Relaxed structures: NbNi3

Films of NbNi3 with (001) faces were cut to different thicknesses. Each has the bulk's composition, and bare surfaces. The in-plane lattice was held at the bulk's, and all atoms relaxed.

The (001) surface of NbNi3 (Pmmn), 4.5 Å film, relaxed in r2SCAN:
8
Lattice="4.2147 0 0 0 5.0648 0 0 0 16.1314" pbc="T T F"
Nb 2.107 2.532 6.711
Ni 2.107 0 6.838
Ni 0 1.219 7.245
Ni 0 3.846 7.245
Ni 2.107 1.313 8.886
Ni 2.107 3.752 8.886
Ni 0 2.532 9.293
Nb 0 0 9.42

The (001) surface of NbNi3 (Pmmn), 4.5 Å film, relaxed in PBEsol:
8
Lattice="4.1957 0 0 0 5.0478 0 0 0 16.1314" pbc="T T F"
Nb 2.098 2.524 6.707
Ni 2.098 0 6.826
Ni 0 1.22 7.255
Ni 0 3.828 7.255
Ni 2.098 1.304 8.876
Ni 2.098 3.744 8.876
Ni 0 2.524 9.305
Nb 0 0 9.424

The (001) surface of NbNi3 (Pmmn), 9.0 Å film, relaxed in r2SCAN:
16
Lattice="4.2147 0 0 0 5.0648 0 0 0 20.6269" pbc="T T F"
Ni 2.107 0 6.737
Nb 2.107 2.532 6.663
Ni 0 1.222 7.314
Ni 0 3.843 7.314
Ni 2.107 1.262 8.812
Ni 2.107 3.803 8.812
Ni 0 2.532 9.442
Nb 0 0 9.637
Nb 2.107 2.532 10.99
Ni 2.107 0 11.185
Ni 0 1.27 11.815
Ni 0 3.795 11.815
Ni 2.107 1.31 13.313
Ni 2.107 3.754 13.313
Ni 0 2.532 13.89
Nb 0 0 13.964

The (001) surface of NbNi3 (Pmmn), 9.0 Å film, relaxed in PBEsol:
16
Lattice="4.1957 0 0 0 5.0478 0 0 0 20.6269" pbc="T T F"
Ni 2.098 0 6.746
Nb 2.098 2.524 6.671
Ni 0 1.223 7.325
Ni 0 3.825 7.325
Ni 2.098 1.259 8.818
Ni 2.098 3.788 8.818
Ni 0 2.524 9.454
Nb 0 0 9.634
Nb 2.098 2.524 10.993
Ni 2.098 0 11.173
Ni 0 1.265 11.809
Ni 0 3.783 11.809
Ni 2.098 1.301 13.302
Ni 2.098 3.747 13.302
Ni 0 2.524 13.881
Nb 0 0 13.956

The (001) surface of NbNi3 (Pmmn), 13.5 Å film, relaxed in r2SCAN:
24
Lattice="4.2147 0 0 0 5.0648 0 0 0 25.1224" pbc="T T F"
Ni 2.107 0 6.731
Nb 2.107 2.532 6.653
Ni 0 1.218 7.303
Ni 0 3.847 7.303
Ni 2.107 1.267 8.799
Ni 2.107 3.798 8.799
Ni 0 2.532 9.407
Nb 0 0 9.647
Nb 2.107 2.532 10.997
Ni 2.107 0 11.113
Ni 0 1.266 11.846
Ni 0 3.799 11.846
Ni 2.107 1.266 13.276
Ni 2.107 3.799 13.276
Ni 0 2.532 14.009
Nb 0 0 14.126
Nb 2.107 2.532 15.475
Ni 2.107 0 15.715
Ni 0 1.266 16.324
Ni 0 3.799 16.324
Ni 2.107 1.315 17.819
Ni 2.107 3.75 17.819
Ni 0 2.532 18.391
Nb 0 0 18.469

The (001) surface of NbNi3 (Pmmn), 13.5 Å film, relaxed in PBEsol:
24
Lattice="4.1957 0 0 0 5.0478 0 0 0 25.1224" pbc="T T F"
Ni 2.098 0 6.747
Nb 2.098 2.524 6.67
Ni 0 1.219 7.324
Ni 0 3.829 7.324
Ni 2.098 1.263 8.814
Ni 2.098 3.785 8.814
Ni 0 2.524 9.431
Nb 0 0 9.652
Nb 2.098 2.524 11.007
Ni 2.098 0 11.116
Ni 0 1.262 11.846
Ni 0 3.786 11.846
Ni 2.098 1.262 13.277
Ni 2.098 3.786 13.277
Ni 0 2.524 14.006
Nb 0 0 14.116
Nb 2.098 2.524 15.471
Ni 2.098 0 15.691
Ni 0 1.261 16.308
Ni 0 3.787 16.308
Ni 2.098 1.305 17.798
Ni 2.098 3.743 17.798
Ni 0 2.524 18.376
Nb 0 0 18.452
